Monoclinic Mo5Se7Te3 from first principles

The starting structure is that of MoSe2 (R3m), with 3/10 of the Se replaced by Te in one ordered arrangement.

How was it computed?
Structure relaxed by PBE+D3(BJ) in the program GPAW. Also run on that structure: the hybrid HSE06@PBE (GPAW).

Computing times, on virtual CPUs of a shared server
Method | k-points | One run
PBE+D3(BJ) (GPAW) | 7×4×7 | 14 min on 8 CPUs
HSE06@PBE (GPAW) | 4×2×4 | 18 min on 8 CPUs
One run is the wall time to compute the 15-atom cell from scratch, at fixed geometry with those k-points, plus any analysis of its bands, orbitals and charges, which differs between methods.

The HSE06@PBE k-mesh misses a band edge, which was reached by a step of 0.20 eV along the PBE+D3(BJ) bands. Spin-orbit coupling is left out of the properties listed below, though the crystal holds Te.

Where are the atoms?
data_Mo5Se7Te3
_symmetry_space_group_name_H-M 'Cm'
_symmetry_Int_Tables_number 8
_cell_length_a 28.282
_cell_length_b 3.346
_cell_length_c 6.794
_cell_angle_alpha 90
_cell_angle_beta 101.11
_cell_angle_gamma 90
loop_
_atom_site_label
_atom_site_fract_x
_atom_site_fract_y
_atom_site_fract_z
Se1 0.0822 0 0.9181
Se2 0.0491 0 0.3614
Se3 0.6493 0 0.555
Se4 0.2502 0 0.754
Se5 0.8836 0 0.5197
Se6 0.8496 0 0.9615
Se7 0.4495 0 0.1579
Mo1 0.1315 0 0.2705
Mo2 0.7329 0 0.4703
Mo3 0.3343 0 0.6758
Mo4 0.9322 0 0.8731
Mo5 0.5333 0 0.0755
Te1 0.6838 0 0.086
Te2 0.2868 0 0.292
Te3 0.4853 0 0.6915

What is known of its stability?
At 0 K, the machine-learned potential PET-OMAD-S+D3(BJ) finds no imaginary vibration in a supercell of 30 atoms.

What does the calculation predict?
Method | Band gap (eV) | Formation energy (eV/atom) | Volume per atom (Å³)
PBE+D3(BJ) | 0.66 | −0.549 | 21.03
HSE06@PBE | 1.09 | n/a | n/a

In PBE+D3(BJ) the gap is indirect; the valence edge is mainly Mo d; the conduction edge is mainly Mo d.